Orthorhombic Ru3Pd3Al5Ga from first principles

Ru3Pd3Al5Ga was modelled from RuPdGa2 (P4/mmm) by replacing 83.3% of the Ga by Al in an ordered pattern.

How was it computed?
VASP relaxed the cell in r2SCAN, with PBE PAW potentials (Al, Ga_d, Ru_pv, Pd), a 450 eV cutoff, Gaussian smearing of 0.1 eV. A copy was also relaxed with the machine-learned potential PET-OMAD-S.

Computing times, on virtual CPUs of a shared Intel Xeon server
Method | k-points | One run
r2SCAN (VASP) | 8×6×8 | 3.2 min on 4 CPUs
PET-OMAD-S | n/a | under 1 s on 1 CPU
One run is the wall time to compute the 12-atom cell from scratch, at fixed geometry with those k-points, plus any analysis of its bands, orbitals and charges, which differs between methods.

The density of states is a broadened average over interpolated bands, and can be 20% or more from the value at the Fermi level itself.

Where are the atoms?
The crystal is orthorhombic (Cmm2). Its primitive cell in extended XYZ format, in Å:
12
Lattice="-3.0388 -3.0388 0 0 0 -5.9306 6.0803 -3.0415 0" pbc="T T T"
Al -1.518 -1.52 -4.546
Al 1.521 -4.56 -4.542
Al 1.519 -1.519 -4.546
Al -1.508 -1.531 -1.38
Al 1.509 -1.509 -1.38
Ga 1.521 -4.56 -1.393
Ru 3.04 -6.078 -5.927
Ru 3.041 -3.041 -0.005
Ru 0.003 -3.042 -5.927
Pd 0.008 -0.008 -2.966
Pd 3.041 -3.041 -2.971
Pd -0.007 -3.032 -2.966

What is known of its stability?
At 0 K, PET-OMAD-S finds no imaginary vibration in a supercell of 24 atoms.

What does the calculation predict?
Property | r2SCAN | PET-OMAD-S
Formation energy (eV/atom) | −0.849 | −0.803
Volume per atom (Å³) | 13.70 | 13.54
Bulk modulus (GPa) | n/a | 178
Density of states within 0.4 eV of E_F (states/eV per atom) | 0.22 | n/a

It has no band gap in r2SCAN, and the states at the Fermi level are mainly Ru d and Pd d.